Relaxed structures: BaLaNO

In BaLaNO, every O atom was replaced by S or Se. Each began in the structure of BaLaNO, and the atoms and the lattice relaxed within its symmetry.

BaLaNO (Pca21), relaxed in HSE06 (VASP):
{"group": "Pca2_1", "cell": {"a": 7.352, "b": 8.547, "c": 5.983}, "sites": [["Ba", "4a", 0.083, 0.1326, 0.0086], ["La", "4a", 0.0854, 0.6173, 0.0064], ["N", "4a", 0.0962, 0.607, 0.605], ["O", "4a", 0.0671, 0.1399, 0.5693]]}

BaLaNO (Pca21), relaxed in PBEsol (Quantum ESPRESSO):
{"group": "Pca2_1", "cell": {"a": 7.441, "b": 8.627, "c": 5.718}, "sites": [["Ba", "4a", 0.0835, 0.1323, 0.022], ["La", "4a", 0.0857, 0.6177, 0.0157], ["N", "4a", 0.0953, 0.607, 0.5946], ["O", "4a", 0.0674, 0.141, 0.557]]}

BaLaNO (Pca21), relaxed in r2SCAN (VASP):
{"group": "Pca2_1", "cell": {"a": 7.527, "b": 8.706, "c": 5.699}, "sites": [["Ba", "4a", 0.0842, 0.1316, 0.0261], ["La", "4a", 0.086, 0.6176, 0.0182], ["N", "4a", 0.0951, 0.6073, 0.5915], ["O", "4a", 0.0675, 0.1407, 0.5535]]}

BaLaNS (Pca21), relaxed in PBEsol (Quantum ESPRESSO):
{"group": "Pca2_1", "cell": {"a": 6.472, "b": 10.744, "c": 6.27}, "sites": [["Ba", "4a", 0.0008, 0.8451, 0.5391], ["La", "4a", 0.0654, 0.5939, 0.9932], ["N", "4a", 0.0976, 0.594, 0.6132], ["S", "4a", 0.0122, 0.1412, 0.5438]]}

BaLaNS (Pca21), relaxed in r2SCAN (VASP):
{"group": "Pca2_1", "cell": {"a": 6.582, "b": 10.824, "c": 6.348}, "sites": [["Ba", "4a", 0, 0.1555, 0.0412], ["La", "4a", 0.0702, 0.5923, 0.9906], ["N", "4a", 0.0971, 0.5923, 0.6117], ["S", "4a", 0.0121, 0.1424, 0.5457]]}

BaLaNSe (Pca21), relaxed in PBEsol (Quantum ESPRESSO):
{"group": "Pca2_1", "cell": {"a": 6.748, "b": 10.73, "c": 6.482}, "sites": [["Ba", "4a", 0.0009, 0.837, 0.5434], ["La", "4a", 0.0796, 0.5854, 0.9838], ["N", "4a", 0.1014, 0.5879, 0.6144], ["Se", "4a", 0.0134, 0.1437, 0.5478]]}
